Computed properties of Ta4Nb4As3P5 (Pm)

The starting structure is that of NbP (I4_1md), with 1/2 of the Nb replaced by Ta and 3/8 of the P replaced by As in one ordered arrangement.

Structure relaxed by PBE in the program GPAW. Relaxed separately: the machine-learned potential PET-MAD-S 1.6.

Computing times, on virtual CPUs of a shared server
Method | k-points | One run
PBE (GPAW) | 5×10×3 | 2.5 min on 8 CPUs
r2SCAN+rVV10 (VASP) | 5×10×3 | not given
PET-MAD-S 1.6 | n/a | under 1 s on 1 CPU
One run is the wall time to compute the 16-atom cell from scratch, at fixed geometry with those k-points, plus any analysis of its bands, orbitals and charges, which differs between methods.

The density of states is a broadened average over interpolated bands, and can be 20% or more from the value at the Fermi level itself. The formation energy's elemental references include orthorhombic P. The k-mesh alone can make changes of about 3% in the density of states, so its trend here is hardly resolved.

The crystal is monoclinic (Pm). Its primitive cell in POSCAR format:
Ta4Nb4As3P5
1.0
6.7866 0 0.0002
0 3.3866 0
-0.0085 0 11.5395
P As Nb Ta
5 3 4 4
Direct
0.9992 0 0.9192
0.9988 0.5 0.6693
0.5008 0 0.9157
0.7516 0.5 0.4174
0.7495 0 0.165
0.2493 0.5 0.4172
0.2508 0 0.1662
0.5003 0.5 0.6691
0.2506 0.5 0.9941
0.509 0 0.4983
0.7496 0.5 0.9987
0.5117 0.5 0.2491
0.9914 0 0.5037
0.7573 0 0.754
0.9882 0.5 0.2487
0.2419 0 0.7532

At 0 K, PET-MAD-S 1.6 finds no imaginary vibration in a supercell of 32 atoms.

Property | PBE | PET-MAD-S 1.6
Formation energy (eV/atom) | −0.857 | −0.931
Volume per atom (Å³) | 16.58 | 16.45
Bulk modulus (GPa) | n/a | 167
Density of states within 0.4 eV of E_F (states/eV per atom) | 0.24 | n/a

It has no band gap in PBE, and the states at the Fermi level are mainly Nb d and Ta d.